SrAcAlO4 (I4mm)

The starting structure is a calculated one from the Alexandria database (agm005051231).

How was it computed?
The geometry is from r2SCAN (our DFT code, 590 eV cutoff) under symmetry constraints. Single-point runs followed with the hybrid HSE06 (VASP). Values from PBEsol (our DFT code) follow a separate relaxation.

Computing times, on virtual CPUs of a shared AMD EPYC server
Method | k-points | One run
r2SCAN (our DFT code) | 7×7×7 | 54 s on 1 CPU
PBEsol (our DFT code) | 7×7×7 | 39 s on 1 CPU
r2SCAN+D4 (our DFT code) | 7×7×7 | 83 s on 1 CPU
HSE06 (VASP) | 4×4×4 | not given
DD-RSH-CAM (VASP) | 4×4×4 | not given
HSE06+BSE (VASP) | 6×6×6 | not given
One run is the wall time to compute the 7-atom cell from scratch, at fixed geometry with those k-points, plus any analysis of its bands, orbitals and charges, which differs between methods. One run of DD-RSH-CAM (VASP) leaves out the run for its permittivity. The time of a method with +BSE in its name includes its semilocal bands and screening, but not the run whose gap it borrows.

Spin-orbit coupling is left out of the properties listed below, though the crystal holds Ac.

What does the calculation predict?
Property | r2SCAN | HSE06 | PBEsol
Band gap (eV) | 3.70 | 4.68 | 3.11
Formation energy (eV/atom) | −3.413 | n/a | −3.213
Volume per atom (Å³) | 13.30 | n/a | 13.09
Mean static permittivity | 18.0 | n/a | 19.1
Bulk modulus (GPa) | n/a | n/a | 151
Harmonic-mean electron mass (m_e) | 0.544 | n/a | 0.533

In r2SCAN the gap is indirect; the valence edge is mainly O p; the conduction edge is mainly Ac d. HLE16 in the program VASP disagrees on the harmonic-mean electron mass, giving 0.827 m_e. The hybrid DD-RSH-CAM in the program VASP disagrees on the band gap, giving 6.12 eV. Excitons were added by the Bethe-Salpeter equation (HSE06+BSE, in VASP), on PBEsol bands moved rigidly to the gap of HSE06. The equation's k-mesh and limited bands can put its refractive index 5% off, or 10% near the absorption edge. HSE06's gap is often 1 to 3 eV too narrow in a wide-gap crystal, and about 1 eV in a thin film, which puts the excitons too low by as much, and an index up to 15% too high. In HSE06+BSE, the mean refractive index at 589 nm is 2.09.

What is known of its stability?
At 0 K, r2SCAN finds no imaginary vibration at the zone centre.

Where are the atoms?
data_SrAcAlO4
_symmetry_space_group_name_H-M 'I4mm'
_symmetry_Int_Tables_number 107
_cell_length_a 3.799
_cell_length_b 3.799
_cell_length_c 12.9
_cell_angle_alpha 90
_cell_angle_beta 90
_cell_angle_gamma 90
loop_
_atom_site_label
_atom_site_fract_x
_atom_site_fract_y
_atom_site_fract_z
O1 0 0 0.8041
O2 0 0 0.4824
O3 0 0.5 0.1425
Al1 0 0 0.6296
Sr1 0 0 0.0008
Ac1 0 0 0.2835

Al has 6 O at 1.90 to 2.25 Å.